Computed properties of VTi3Si8 (Pmm2)

VTi3Si8 was derived from HfTi3Si8 (Pmm2; itself made from TiSi2 by substitution) by replacing Hf by V.

The geometry is from PBEsol (VASP, 500 eV cutoff) under symmetry constraints. Single-point runs followed with SCAN (GPAW). Values from the machine-learned potential PET-OMAD-S follow a separate relaxation.

Computing times, on virtual CPUs of a shared server
Method | k-points | One run
PBEsol (VASP) | 9×9×2 | not given
SCAN (GPAW) | 9×9×2 | 3 min on 6 CPUs
PET-OMAD-S | n/a | under 1 s on 1 CPU
One run is the wall time to compute the 12-atom cell from scratch, at fixed geometry with those k-points, plus any analysis of its bands, orbitals and charges, which differs between methods.

The density of states is a broadened average over interpolated bands, and can be 20% or more from the value at the Fermi level itself.

The crystal is orthorhombic, Pmm2 (No. 25), with a = 3.485 Å, b = 3.556 Å, c = 13.175 Å. Its sites are Si 1c (1/2, 0, 0.0593), 1d (1/2, 1/2, 0.9381), 1c (1/2, 0, 0.7447), 1d (1/2, 1/2, 0.2523), 1a (0, 0, 0.5645), 1b (0, 1/2, 0.4427), 1a (0, 0, 0.2514), 1b (0, 1/2, 0.7464); Ti 1c (1/2, 0, 0.4015), 1a (0, 0, 0.8932), 1b (0, 1/2, 0.1024); V 1d (1/2, 1/2, 0.6036).

Property | PBEsol | PET-OMAD-S | SCAN
Formation energy (eV/atom) | −0.598 | −0.606 | n/a
Volume per atom (Å³) | 13.61 | 13.62 | n/a
Bulk modulus (GPa) | n/a | 139 | n/a
Density of states within 0.4 eV of E_F (states/eV per atom) | 0.38 | n/a | 0.33

It has no band gap in PBEsol, and the states at the Fermi level are mainly Ti d and V d.

At 0 K, PET-OMAD-S finds no imaginary vibration in a supercell of 48 atoms.